Relaxed structures: BaMn2PAs

In BaMn2PAs, one Mn atom in 10 was replaced by Al or Ga. All runs used one cell of 25 atoms, in which the atoms and the lattice relaxed.

Al substituting for Mn in BaMn2PAs (I4mm), 1 in 10, spin-polarized, relaxed in r2SCAN:
25
Lattice="-8.3258 -4.17 0 -4.1639 8.3419 0 6.2448 -2.0859 -6.6183" pbc="T T T"
P -4.082 -4.168 -4.767
P -4.163 0 -4.775
P 0.025 0 -4.807
P -4.244 4.169 -4.767
P -0.025 4.171 -4.807
Mn -6.245 0 -3.479
Mn -2.081 0.001 -3.479
Mn -4.161 -2.055 -3.444
Mn 0.053 -2.074 -3.439
Mn 2.097 -0.018 -3.408
Mn -8.379 2.075 -3.439
Mn -4.165 2.056 -3.444
Mn 0 2.085 -3.437
Al -6.245 4.171 -3.407
Mn -2.098 4.189 -3.408
As -6.235 -2.067 -1.897
As -2.067 -2.135 -1.931
As -6.259 2.136 -1.931
As -2.092 2.067 -1.897
As -2.082 6.256 -1.816
Ba -8.326 0.014 -0.073
Ba 0 -0.014 -0.073
Ba -4.163 0 -0.037
Ba -8.341 4.169 -0.017
Ba -4.149 4.174 -0.017

Al substituting for Mn in BaMn2PAs (I4mm), 1 in 10, spin-polarized, relaxed in PBEsol:
25
Lattice="-7.5784 -3.8076 0 -3.7905 7.6177 0 5.6845 -1.905 -6.5157" pbc="T T T"
Ba 1.895 -1.905 -6.511
Ba -1.902 1.891 -6.506
Ba 1.902 1.917 -6.506
P -3.908 -3.807 -4.681
P -3.67 3.808 -4.681
P -3.789 0 -4.632
P -0.025 -0.001 -4.622
P 0.025 3.81 -4.622
Mn -3.785 -1.903 -3.406
Mn -0.006 -1.904 -3.4
Mn -5.673 -0.013 -3.391
Mn -1.906 0.014 -3.391
Mn 1.858 -0.01 -3.39
Mn -7.573 1.905 -3.4
Mn -3.794 1.904 -3.406
Mn 0 1.904 -3.409
Al -5.685 3.809 -3.369
Mn -1.858 3.819 -3.39
As -5.683 -1.916 -1.985
As -1.896 1.917 -1.985
As -1.895 5.713 -1.972
As -1.897 -1.801 -1.901
As -5.682 1.802 -1.901
Ba -7.601 0.007 -0.016
Ba -11.347 3.804 -0.016

Ga substituting for Mn in BaMn2PAs (I4mm), 1 in 10, spin-polarized, relaxed in r2SCAN:
25
Lattice="-8.3309 -4.1711 0 -4.1667 8.3447 0 6.2488 -2.0868 -6.615" pbc="T T T"
P -4.097 -4.168 -4.775
P -4.166 0 -4.771
P 0.025 0 -4.804
P -4.234 4.169 -4.775
P -0.026 4.172 -4.804
Mn -6.25 0.002 -3.474
Mn -2.082 -0.001 -3.474
Mn -4.165 -2.055 -3.439
Mn 0.059 -2.074 -3.441
Mn 2.099 -0.017 -3.411
Mn -8.391 2.075 -3.441
Mn -4.166 2.056 -3.439
Mn 0 2.086 -3.437
Ga -6.249 4.173 -3.405
Mn -2.1 4.189 -3.411
As -6.239 -2.067 -1.897
As -2.065 -2.123 -1.921
As -6.266 2.124 -1.921
As -2.092 2.068 -1.897
As -2.084 6.258 -1.817
Ba -8.342 0.008 -0.062
Ba 0.011 -0.007 -0.062
Ba -4.166 0 -0.036
Ba -8.339 4.162 -0.025
Ba -4.159 4.184 -0.025

Ga substituting for Mn in BaMn2PAs (I4mm), 1 in 10, spin-polarized, relaxed in PBEsol (doubtful: it relaxed to a cell whose proportions differ from the given one's by over 8%):
25
Lattice="-7.5706 -3.7996 0 -3.7886 7.6058 0 5.6796 -1.9031 -6.533" pbc="T T T"
Ba 1.894 -1.902 -6.527
Ba -1.897 1.88 -6.524
Ba 1.896 1.922 -6.524
P -3.943 -3.799 -4.714
P -3.629 3.802 -4.714
P -3.786 0.001 -4.635
P -0.034 -0.007 -4.633
P 0.033 3.809 -4.633
Mn -3.768 -1.915 -3.414
Mn -0.025 -1.917 -3.408
Mn -5.664 -0.018 -3.392
Mn -1.907 0.021 -3.392
Mn 1.845 -0.016 -3.404
Mn -7.547 1.92 -3.408
Mn -3.804 1.918 -3.414
Mn -0.001 1.901 -3.418
Ga -5.68 3.804 -3.392
Mn -1.846 3.818 -3.404
As -5.674 -1.92 -1.993
As -1.898 1.922 -1.993
As -1.895 5.704 -1.985
As -1.897 -1.773 -1.889
As -5.675 1.775 -1.889
Ba -7.602 0.002 -0.011
Ba -11.329 3.807 -0.011
